W2Al (I4/mmm)

W2Al was modelled from V2Al (I4/mmm) by replacing V by W.

We optimised the atoms and lattice with plane-wave r2SCAN in our DFT code, keeping the symmetry. For comparison we relaxed it with the hybrid HSE06 (our DFT code), PBEsol (our DFT code) and the hybrid HSEsol+SOC (our DFT code).

Computing times, on virtual CPUs of a shared AMD EPYC server
Method | k-points | One run
r2SCAN (our DFT code) | 12×12×12 | 22 s on 1 CPU
r2SCAN (VASP) | 12×12×12 | not given
PBEsol (our DFT code) | 12×12×12 | 21 s on 1 CPU
OFR2 (VASP) | 12×12×12 | not given
r2SCAN+SOC (our DFT code) | 12×12×12 | 49 s on 1 CPU
HSE06 (our DFT code) | 10×10×10 | 25 s on 4 CPUs
HSEsol+SOC (our DFT code) | 10×10×10 | 46 s on 12 CPUs
RPA@r2SCAN (VASP) | n/a | not given
One run is the wall time to compute the 3-atom cell from scratch, at fixed geometry with those k-points, plus any analysis of its bands, orbitals and charges, which differs between methods. The RPA's time for a cell covers about twenty starts of its program, on the primitive cell and several k-meshes, which count as one run.

The Fermi velocity is from interpolated bands, which at times puts it 10 to 20% too low. HSE06 tends to make a metal's bands too wide and its moments too large, so a GGA is often nearer to measurement. HSEsol+SOC tends to make a metal's bands too wide and its moments too large, so a GGA is often nearer to measurement. HSEsol is HSE06's screened hybrid on PBEsol in place of PBE. The density of states is a broadened average over interpolated bands, and can be 20% or more from the value at the Fermi level itself.

The crystal is tetragonal (I4/mmm). Its primitive cell in JSON:
{"lattice_angstrom": [[0.0, -3.2608, 0.0], [-3.2608, 0.0, 0.0], [1.6304, -1.6304, -4.3863]], "species": ["Al", "W", "W"], "fractional": [[0.0, 0.0, 0.0], [0.3254, 0.6746, 0.3493], [0.6746, 0.3254, 0.6507]]}

Property | r2SCAN | HSE06 | PBEsol | HSEsol+SOC
Formation energy (eV/atom) | 0.013 | 0.032 | 0.025 | n/a
Volume per atom (Å³) | 15.55 | 15.46 | 15.39 | 15.20
Bulk modulus (GPa) | n/a | 233 | 226 | n/a
Density of states at E_F (states/eV per atom) | 0.69 | 0.57 | 0.72 | 0.57
Shear modulus (GPa) | n/a | 106 | 104 | n/a
Debye temperature from elasticity (K) | n/a | 366 | 362 | n/a
Highest phonon at Γ (cm⁻¹) | 349 | 355 | 347 | 358
Mean Fermi velocity (10⁵ m/s) | 4.0 | 4.8 | 3.8 | 4.8

It has no band gap in r2SCAN, and the states at the Fermi level are mainly W d. It has none in HSE06 or HSEsol+SOC either.

At 0 K, r2SCAN finds no imaginary vibration at the zone centre. The RPA's numerical error is about 5 meV per atom in a crystal with a clear gap and 15 in one without, or at times three times that, so it doesn't resolve smaller differences. In RPA@r2SCAN (VASP), at the r2SCAN geometry, this crystal's formation energy from the elements is 0.046 eV/atom.